Relaxed structures: LiAl

In LiAl, every Li atom was replaced by Mg, Sc or Zn. Each began in the structure of LiAl, and the atoms and the lattice relaxed within its symmetry.

MgAl (Fd-3m), unstable to distortion according to a learned potential, relaxed in r2SCAN (VASP):
{"group": "Fd-3m", "origin": 2, "cell": {"a": 6.694}, "sites": [["Al", "8b", 0.125, 0.125, 0.625], ["Mg", "8a", 0.125, 0.125, 0.125]]}

ScAl (Fd-3m), unstable to distortion according to a learned potential, relaxed in r2SCAN (VASP):
{"group": "Fd-3m", "origin": 2, "cell": {"a": 6.757}, "sites": [["Al", "8b", 0.125, 0.125, 0.625], ["Sc", "8a", 0.125, 0.125, 0.125]]}

ZnAl (Fd-3m), held on the lattice of LiAl, relaxed in r2SCAN (VASP):
{"group": "Fd-3m", "origin": 2, "cell": {"a": 6.329}, "sites": [["Al", "8b", 0.125, 0.125, 0.625], ["Zn", "8a", 0.125, 0.125, 0.125]]}
